Relaxed structures: B6AsP3Sb2

In B6AsP3Sb2, every B atom was replaced by Al, Ga or In. Each began in the structure of B6AsP3Sb2, and the atoms and the lattice relaxed within its symmetry.

Al6AsP3Sb2 (P1), relaxed in PBEsol:
12
Lattice="2.0229 6.0711 2.8613 -2.023 6.0714 -2.8619 -4.0459 -0.0003 5.7232" pbc="T T T"
Sb -2.026 6.079 -2.843
P -0.001 4.006 -0.001
Al -4.043 6.133 1.244
Al -0.003 6.062 1.22
Al -0.001 2.184 1.536
Al 0.045 9.949 1.502
P -2.021 2.073 2.85
Sb -2.02 6.068 2.879
As -2.023 10.09 2.855
Al -2.069 3.888 4.369
Al -2.022 8.21 4.423
P -4.048 8.11 5.716

Ga6AsP3Sb2 (P1), relaxed in r2SCAN:
12
Lattice="2.0175 6.0527 2.8545 -2.0178 6.0533 -2.8556 -4.0358 -0.0004 5.7104" pbc="T T T"
Sb -0.001 0.006 0.008
P 0 3.998 0.003
P 0 8.082 -0.001
Ga -0.003 6.043 1.226
Ga -4.032 6.118 1.25
Ga -0.002 2.169 1.527
Ga 0.046 9.925 1.494
P -2.018 2.063 2.852
Sb -2.016 6.051 2.862
As -2.018 10.064 2.854
Ga -2.066 3.885 4.353
Ga -2.016 8.178 4.408

In6AsP3Sb2 (P1), relaxed in PBEsol:
12
Lattice="2.1607 6.494 3.0624 -2.1609 6.4945 -3.0634 -4.323 -0.0004 6.1267" pbc="T T T"
Sb -2.164 6.499 -3.042
P -0.001 4.292 0.001
In -0.003 6.485 1.33
In -4.32 6.56 1.356
In -0.001 2.315 1.63
In 0.046 10.659 1.596
P -2.159 2.211 3.051
Sb -2.157 6.492 3.083
As -2.161 10.802 3.057
In -2.209 4.179 4.666
In -2.161 8.769 4.718
P -4.325 8.668 6.119
